Relaxed structures from a DFT study of Sn on Zn's site in ZnInGaO4 (R3m)

They can include metastable forms and reference structures, such as a clean host or a free molecule. Learned potentials proposed many of the starting structures, and made any amorphous part.

A periodic cell (Ga9In9O36SnZn8, charge +2), relaxed in r2SCAN:
63
Lattice="-4.966 -8.6013 0 4.966 -8.6013 0 -1.6553 -4.7785 8.5883" pbc="T T T"
Sn 0.004 -17.204 0.072
O -0.003 -15.272 0.514
O -3.292 -9.571 0.52
O 3.292 -9.565 0.512
O 1.655 -6.693 0.541
O -1.65 -12.412 0.567
O 1.64 -12.416 0.564
O -0.005 -9.569 0.566
O -1.656 -6.693 0.556
O 0.003 -3.824 0.556
O 0.003 -17.205 2.332
O -1.642 -14.336 2.462
O 1.641 -14.34 2.488
Ga -1.65 -12.419 2.537
Ga 1.65 -12.42 2.535
O -3.311 -11.454 2.494
O 0.005 -11.47 2.529
O 3.309 -11.451 2.484
Ga -0.001 -9.563 2.537
O -1.667 -8.607 2.491
O 1.664 -8.613 2.465
Ga -1.654 -6.689 2.526
Ga 1.661 -6.694 2.512
O 0.004 -5.736 2.514
Ga 0.001 -3.824 2.526
Ga -0.007 -15.253 2.588
Ga -3.277 -9.576 2.61
Ga 3.275 -9.569 2.592
O -1.622 -18.121 4.485
O -3.285 -15.306 4.45
O -0.016 -15.34 4.481
O -4.989 -12.422 4.479
O -1.667 -12.435 4.478
O 1.685 -12.44 4.486
O -3.349 -9.534 4.505
O 0.002 -9.541 4.478
O -1.668 -6.672 4.479
In 1.63 -14.351 5.507
In -0.004 -11.466 5.527
In 3.31 -11.438 5.511
In 0.029 -5.751 5.472
In -0.004 -17.199 5.639
In -1.67 -14.337 5.553
In -3.317 -11.474 5.555
In -1.654 -8.592 5.557
In 1.649 -8.587 5.554
O -1.671 -16.237 6.627
O -3.339 -13.386 6.604
O 0.007 -13.385 6.593
O -4.982 -10.533 6.627
O -1.662 -10.509 6.601
O 1.662 -10.515 6.597
O -3.301 -7.619 6.628
O -0.009 -7.616 6.604
O -1.652 -4.779 6.673
Zn -0.082 -13.358 8.548
Zn -1.665 -16.243 8.587
Zn -3.234 -13.355 8.554
Zn -4.906 -10.463 8.577
Zn -1.656 -10.515 8.568
Zn 1.585 -10.45 8.551
Zn -3.323 -7.725 8.58
Zn 0.015 -7.722 8.554

A periodic cell (Ga25In25O100SnZn24, charge +2), relaxed in r2SCAN:
175
Lattice="-8.2766 -4.7785 8.5883 0 9.557 8.5883 -8.2766 4.7785 -8.5883" pbc="T T T"
Sn -8.275 4.779 -8.523
O -8.277 4.78 -6.261
Ga -9.972 3.801 -5.992
Ga -6.582 3.802 -5.992
Ga -8.276 6.738 -5.993
O -9.897 3.844 -4.097
O -6.656 3.845 -4.096
O -8.276 6.652 -4.097
In -13.235 1.918 -3.054
In -3.317 1.917 -3.055
In -8.277 10.506 -3.054
In -9.929 1.907 -3.016
In -6.625 1.908 -3.016
In -11.59 4.786 -3.017
In -4.963 4.786 -3.016
In -9.938 7.647 -3.017
In -6.615 7.648 -3.017
In -8.276 4.78 -2.941
O -11.586 2.87 -1.978
O -8.277 2.857 -1.955
O -4.967 2.87 -1.978
O -9.942 5.742 -1.956
O -6.611 5.743 -1.955
O -8.277 8.601 -1.978
Zn -3.417 0.026 -0.047
Zn -11.574 2.876 -0.005
Zn -8.276 2.863 0.019
Zn -4.979 2.876 -0.004
Zn -9.937 5.739 0.018
Zn -6.615 5.739 0.019
Zn -8.276 8.588 -0.005
O -13.253 1.906 0.545
O -3.299 1.906 0.546
O -8.275 10.527 0.545
O -9.937 1.905 0.556
O -6.615 1.904 0.556
O -11.597 4.779 0.555
O -8.276 4.78 0.553
O -4.955 4.779 0.556
O -9.936 7.656 0.555
O -6.617 7.656 0.556
Ga -11.576 -0.962 2.528
Ga -8.276 -0.951 2.52
Ga -4.975 -0.962 2.528
O -13.251 -0.011 2.474
O -9.933 -0.001 2.508
O -6.618 -0.001 2.507
O -3.301 -0.011 2.475
Ga -13.242 1.911 2.525
Ga -9.933 1.911 2.526
Ga -6.619 1.911 2.526
Ga -3.309 1.912 2.526
O -14.911 2.867 2.472
O -11.595 2.863 2.497
O -8.276 2.866 2.499
O -4.956 2.863 2.498
O -1.64 2.867 2.475
Ga -14.898 4.792 2.527
Ga -11.588 4.779 2.525
Ga -8.276 4.78 2.526
Ga -4.963 4.779 2.526
Ga -1.653 4.792 2.528
O -13.244 5.734 2.506
O -9.933 5.736 2.499
O -6.618 5.736 2.5
O -3.307 5.734 2.506
Ga -13.238 7.645 2.519
Ga -9.931 7.648 2.525
Ga -6.621 7.649 2.526
Ga -3.313 7.645 2.52
O -11.586 8.605 2.506
O -8.276 8.613 2.497
O -4.965 8.605 2.508
Ga -11.598 10.509 2.528
Ga -8.275 10.515 2.526
Ga -4.954 10.508 2.528
O -9.936 11.483 2.472
O -6.614 11.483 2.474
O -11.601 -0.946 4.475
O -8.277 -0.925 4.469
O -4.954 -0.947 4.476
O -13.259 1.904 4.468
O -9.937 1.92 4.472
O -6.617 1.919 4.471
O -3.295 1.904 4.469
O -14.899 4.766 4.474
O -11.585 4.774 4.471
O -8.277 4.781 4.472
O -4.969 4.773 4.471
O -1.656 4.766 4.475
O -13.217 7.633 4.468
O -9.925 7.649 4.471
O -6.63 7.648 4.472
O -3.336 7.633 4.469
O -11.575 10.523 4.474
O -8.277 10.534 4.468
O -4.979 10.522 4.475
In -8.278 -2.824 5.492
In -9.935 0.018 5.539
In -6.619 0.018 5.54
In -11.587 2.871 5.545
In -8.276 2.873 5.542
In -4.969 2.871 5.544
In -13.231 5.724 5.539
In -9.93 5.734 5.542
In -6.624 5.733 5.542
In -3.324 5.725 5.54
In -14.862 8.583 5.488
In -11.571 8.599 5.539
In -8.278 8.601 5.545
In -4.982 8.598 5.539
In -1.692 8.584 5.491
O -9.926 -1.914 6.595
O -6.628 -1.915 6.595
O -11.585 0.962 6.612
O -8.277 0.96 6.606
O -4.968 0.961 6.612
O -13.239 3.826 6.612
O -9.932 3.825 6.606
O -6.622 3.825 6.607
O -3.315 3.825 6.612
O -14.9 6.7 6.592
O -11.587 6.692 6.605
O -8.277 6.691 6.606
O -4.968 6.691 6.606
O -1.653 6.7 6.595
O -13.251 9.556 6.593
O -9.931 9.555 6.613
O -6.624 9.555 6.612
O -3.304 9.557 6.594
Zn -10.007 -1.829 8.542
Zn -6.547 -1.83 8.543
Zn -14.864 6.589 8.539
Zn -1.687 6.588 8.544
Zn -13.136 9.582 8.54
Zn -11.592 0.974 8.581
Zn -8.276 0.99 8.568
Zn -4.961 0.973 8.581
Zn -13.232 3.813 8.58
Zn -9.928 3.826 8.569
Zn -6.625 3.826 8.569
Zn -3.321 3.813 8.58
Zn -11.559 6.676 8.567
Zn -8.277 6.686 8.569
Zn -4.993 6.676 8.568
Zn -9.916 9.555 8.581
Zn -6.637 9.554 8.58
O -8.276 -2.841 9.091
O -9.923 0.025 9.146
O -6.63 0.025 9.145
O -11.578 2.875 9.147
O -4.976 2.875 9.147
O -13.218 5.732 9.146
O -3.335 5.732 9.146
O -14.875 8.589 9.089
O -11.572 8.584 9.146
O -8.276 8.591 9.147
O -4.981 8.584 9.146
O -1.677 8.591 9.09
O -8.276 2.883 9.153
O -9.92 5.729 9.152
O -6.633 5.728 9.153
O -8.275 0.969 11.114
Ga -8.276 2.876 11.112
O -9.933 3.823 11.123
O -6.618 3.822 11.126
Ga -9.925 5.731 11.112
Ga -6.627 5.731 11.112
O -11.577 6.686 11.114
O -8.276 6.693 11.122
O -4.975 6.685 11.114
O -8.278 2.888 13.081
O -9.916 5.727 13.08
O -6.639 5.728 13.081
O -8.277 4.781 15.249

A periodic cell (Ga9In9O36SnZn8, charge +2), relaxed in HSE06:
63
Lattice="-4.966 -8.6013 0 4.966 -8.6013 0 -1.6553 -4.7785 8.5883" pbc="T T T"
Sn 0.004 -17.205 0.071
O -0.003 -15.285 0.51
O -3.303 -9.563 0.518
O 3.303 -9.558 0.509
O 1.654 -6.691 0.548
O -1.654 -12.415 0.568
O 1.643 -12.418 0.566
O -0.008 -9.564 0.568
O -1.658 -6.693 0.564
O 0.001 -3.821 0.564
O 0.003 -17.204 2.335
O -1.637 -14.339 2.47
O 1.638 -14.341 2.491
Ga -1.651 -12.421 2.537
Ga 1.65 -12.421 2.536
O -3.311 -11.452 2.502
O 0.005 -11.471 2.533
O 3.307 -11.45 2.489
Ga 0 -9.562 2.537
O -1.669 -8.609 2.5
O 1.668 -8.615 2.472
Ga -1.655 -6.689 2.531
Ga 1.661 -6.694 2.515
O 0.004 -5.736 2.522
Ga 0 -3.824 2.531
Ga -0.005 -15.254 2.596
Ga -3.278 -9.576 2.617
Ga 3.276 -9.571 2.597
O -1.623 -18.127 4.485
O -3.286 -15.306 4.455
O -0.012 -15.336 4.484
O -4.99 -12.424 4.486
O -1.666 -12.434 4.477
O 1.687 -12.441 4.49
O -3.347 -9.536 4.505
O 0.003 -9.543 4.477
O -1.667 -6.67 4.486
In 1.629 -14.351 5.514
In -0.006 -11.465 5.526
In 3.311 -11.437 5.517
In 0.03 -5.751 5.477
In -0.005 -17.199 5.631
In -1.665 -14.337 5.551
In -3.314 -11.473 5.555
In -1.653 -8.596 5.556
In 1.651 -8.591 5.551
O -1.67 -16.237 6.612
O -3.334 -13.385 6.592
O 0.004 -13.382 6.584
O -4.978 -10.529 6.613
O -1.661 -10.508 6.593
O 1.66 -10.514 6.585
O -3.302 -7.625 6.613
O -0.006 -7.622 6.592
O -1.654 -4.778 6.677
Zn -3.241 -13.353 8.549
Zn -0.082 -13.353 8.545
Zn 1.588 -10.455 8.546
Zn 0.011 -7.719 8.549
Zn -1.666 -16.242 8.58
Zn -4.908 -10.465 8.57
Zn -1.659 -10.512 8.568
Zn -3.323 -7.721 8.571

A periodic cell (Ga9In9O36SnZn8, charge +1, net moment 1 μB), relaxed in HSE06:
63
Lattice="-4.966 -8.6013 0 4.966 -8.6013 0 -1.6553 -4.7785 8.5883" pbc="T T T"
Sn 0.004 -17.206 0.055
O -0.003 -15.275 0.526
O -3.292 -9.569 0.532
O 3.293 -9.563 0.525
O 1.652 -6.689 0.549
O -1.654 -12.418 0.563
O 1.645 -12.419 0.559
O -0.005 -9.563 0.562
O -1.653 -6.691 0.562
O 0.002 -3.827 0.562
O 0.002 -17.203 2.343
O -1.645 -14.336 2.477
O 1.643 -14.338 2.496
Ga -1.652 -12.421 2.532
Ga 1.648 -12.419 2.529
O -3.31 -11.458 2.503
O 0.001 -11.468 2.524
O 3.307 -11.455 2.494
Ga -0.001 -9.561 2.532
O -1.664 -8.607 2.502
O 1.661 -8.61 2.478
Ga -1.654 -6.691 2.529
Ga 1.659 -6.692 2.518
O 0.003 -5.736 2.529
Ga 0.002 -3.823 2.529
Ga -0.006 -15.255 2.587
Ga -3.278 -9.576 2.602
Ga 3.276 -9.569 2.587
O -1.627 -18.128 4.483
O -3.288 -15.304 4.46
O -0.012 -15.331 4.483
O -4.982 -12.419 4.479
O -1.664 -12.432 4.475
O 1.674 -12.434 4.478
O -3.343 -9.538 4.499
O 0.003 -9.546 4.476
O -1.668 -6.68 4.479
In 1.633 -14.346 5.516
In -0.005 -11.465 5.532
In 3.31 -11.443 5.518
In 0.024 -5.748 5.485
In -0.004 -17.2 5.631
In -1.667 -14.335 5.558
In -3.314 -11.472 5.556
In -1.653 -8.596 5.557
In 1.65 -8.591 5.557
O -1.666 -16.24 6.615
O -3.331 -13.383 6.593
O 0.002 -13.382 6.585
O -4.977 -10.525 6.614
O -1.662 -10.508 6.594
O 1.659 -10.512 6.586
O -3.304 -7.628 6.614
O -0.007 -7.626 6.594
O -1.654 -4.778 6.646
Zn -1.666 -16.242 8.582
Zn -3.25 -13.357 8.553
Zn -0.07 -13.356 8.55
Zn -4.914 -10.475 8.574
Zn -1.657 -10.513 8.567
Zn 1.597 -10.465 8.552
Zn -3.319 -7.711 8.575
Zn 0.01 -7.711 8.553

A periodic cell (Ga9In9O36SnZn8, charge +2), relaxed in DD-RSH-CAM:
63
Lattice="-4.966 -8.6013 0 4.966 -8.6013 0 -1.6553 -4.7785 8.5883" pbc="T T T"
Sn 0.003 -17.205 0.078
O -0.002 -15.297 0.518
O -3.313 -9.557 0.525
O 3.313 -9.552 0.517
O -1.655 -12.416 0.576
O 1.645 -12.419 0.575
O -0.007 -9.563 0.576
O -1.658 -6.693 0.573
O 1.654 -6.691 0.557
O 0.001 -3.82 0.573
O 0.002 -17.205 2.338
O -1.635 -14.34 2.471
O 1.636 -14.341 2.491
Ga -1.65 -12.421 2.539
Ga 1.651 -12.421 2.539
O -3.311 -11.451 2.502
O 0.006 -11.472 2.53
O 3.307 -11.448 2.488
Ga 0 -9.563 2.539
O -1.671 -8.609 2.5
O 1.67 -8.616 2.473
Ga -1.655 -6.688 2.534
Ga 1.661 -6.694 2.517
O 0.003 -5.736 2.52
Ga -0.001 -3.823 2.534
Ga -0.005 -15.255 2.599
Ga -3.279 -9.575 2.62
Ga 3.277 -9.571 2.601
O -1.625 -18.129 4.484
O -3.287 -15.305 4.453
O -0.011 -15.333 4.483
O -4.992 -12.426 4.487
O -1.666 -12.433 4.475
O 1.689 -12.443 4.49
O -3.345 -9.537 4.503
O 0.002 -9.544 4.475
O -1.667 -6.667 4.487
In 1.627 -14.351 5.511
In -1.666 -14.337 5.543
In -3.314 -11.473 5.549
In -0.006 -11.465 5.52
In 3.311 -11.436 5.513
In -1.653 -8.595 5.55
In 1.651 -8.591 5.543
In 0.032 -5.753 5.474
In -0.006 -17.199 5.619
O -1.669 -16.238 6.6
O -3.332 -13.384 6.582
O 0.002 -13.382 6.574
O -4.978 -10.526 6.603
O -1.662 -10.508 6.582
O 1.659 -10.512 6.575
O -3.304 -7.627 6.603
O -0.006 -7.624 6.582
O -1.655 -4.777 6.686
Zn -0.078 -13.354 8.549
Zn -1.664 -16.242 8.582
Zn -3.244 -13.354 8.553
Zn -4.91 -10.467 8.573
Zn -1.659 -10.512 8.571
Zn 1.591 -10.458 8.55
Zn -3.323 -7.718 8.574
Zn 0.01 -7.715 8.553

A periodic cell (Ga9In9O36SnZn8, charge +1, net moment 1 μB), relaxed in DD-RSH-CAM:
63
Lattice="-4.966 -8.6013 0 4.966 -8.6013 0 -1.6553 -4.7785 8.5883" pbc="T T T"
Sn 0.003 -17.205 0.063
O -0.002 -15.289 0.531
O -3.305 -9.561 0.537
O 3.306 -9.557 0.53
O -1.655 -12.418 0.573
O 1.647 -12.42 0.573
O -0.005 -9.561 0.573
O -1.655 -6.691 0.573
O 1.653 -6.689 0.56
O 0.001 -3.824 0.573
O 0.001 -17.203 2.347
O -1.642 -14.338 2.479
O 1.639 -14.339 2.493
Ga -1.652 -12.421 2.537
Ga 1.65 -12.421 2.536
O -3.311 -11.455 2.501
O 0.002 -11.469 2.519
O 3.306 -11.452 2.492
Ga -0.001 -9.561 2.537
O -1.666 -8.608 2.501
O 1.664 -8.611 2.48
Ga -1.655 -6.689 2.534
Ga 1.659 -6.692 2.522
O 0.003 -5.735 2.525
Ga 0 -3.823 2.534
Ga -0.005 -15.255 2.595
Ga -3.279 -9.575 2.611
Ga 3.277 -9.57 2.596
O -1.627 -18.128 4.482
O -3.287 -15.305 4.461
O -0.013 -15.331 4.481
O -4.985 -12.421 4.484
O -1.664 -12.431 4.475
O 1.678 -12.437 4.484
O -3.343 -9.539 4.497
O 0.002 -9.546 4.475
O -1.668 -6.676 4.484
In 1.625 -14.351 5.508
In -1.662 -14.334 5.548
In -3.311 -11.47 5.549
In -0.007 -11.464 5.524
In 3.309 -11.434 5.509
In -1.654 -8.6 5.549
In 1.651 -8.596 5.548
In 0.029 -5.751 5.477
In -0.003 -17.2 5.616
O -1.666 -16.24 6.6
O -3.328 -13.383 6.582
O 0.003 -13.381 6.577
O -4.975 -10.524 6.601
O -1.661 -10.509 6.585
O 1.658 -10.514 6.578
O -3.305 -7.631 6.602
O -0.005 -7.628 6.582
O -1.657 -4.777 6.658
Zn -1.664 -16.243 8.582
Zn -3.25 -13.357 8.555
Zn -0.07 -13.355 8.553
Zn -4.915 -10.473 8.573
Zn -1.658 -10.512 8.571
Zn 1.598 -10.465 8.554
Zn -3.32 -7.711 8.574
Zn 0.01 -7.71 8.555
